Computed properties of In10N2As3PSb4 (Pm)

In10N2As3PSb4 was derived from In5NP2Sb2 (R3m; itself made from InP by substitution) by replacing 75% of the P by As in an ordered pattern.

Method
Structure relaxed by PBEsol in the program VASP.

Computing times, on virtual CPUs of a shared Intel Xeon server
Method | k-points | One run
PBEsol (VASP) | 8×5×2 | 4.7 min on 16 CPUs
r2SCAN (VASP) | 8×5×2 | 6.6 min on 16 CPUs
One run is the wall time to compute the 20-atom cell from scratch, at fixed geometry with those k-points, plus any analysis of its bands, orbitals and charges, which differs between methods.

The formation energy's elemental references include orthorhombic P. The density of states is a broadened average over interpolated bands, and can be 20% or more from the value at the Fermi level itself. The k-mesh alone can make changes of about 3% in the density of states, so its trend here is hardly resolved.

Structure
The crystal is monoclinic (Pm). Its primitive cell in POSCAR format:
In10N2As3PSb4
1.0
-2.1238 -3.6786 0
-6.3682 3.6767 -0.0028
2.117 -1.2222 -17.6636
N As P In Sb
2 3 1 10 4
Direct
0.5 0.8538 0.0517
0 0.3478 0.053
0 0.9593 0.8754
0.5 0.458 0.8767
0 0.7412 0.2256
0.5 0.2416 0.2244
0 0.0104 0.0262
0.5 0.5072 0.0278
0.5 0.1084 0.8245
0 0.6086 0.8266
0 0.2015 0.596
0.5 0.6977 0.5969
0 0.7911 0.3721
0.5 0.2875 0.3664
0.5 0.8967 0.1733
0 0.3854 0.1747
0.5 0.0555 0.664
0 0.5561 0.6664
0 0.1497 0.4386
0.5 0.6423 0.4398

Stability
In PBEsol it is unstable against its elements.

Properties
Property | PBEsol
Formation energy (eV/atom) | 0.077
Volume per atom (Å³) | 27.59
Density of states within 0.4 eV of E_F (states/eV per atom) | 0.13

It has no band gap in PBEsol. The machine-learned potential MACE-MPA-0 has no result, as it relaxes the crystal to another structure.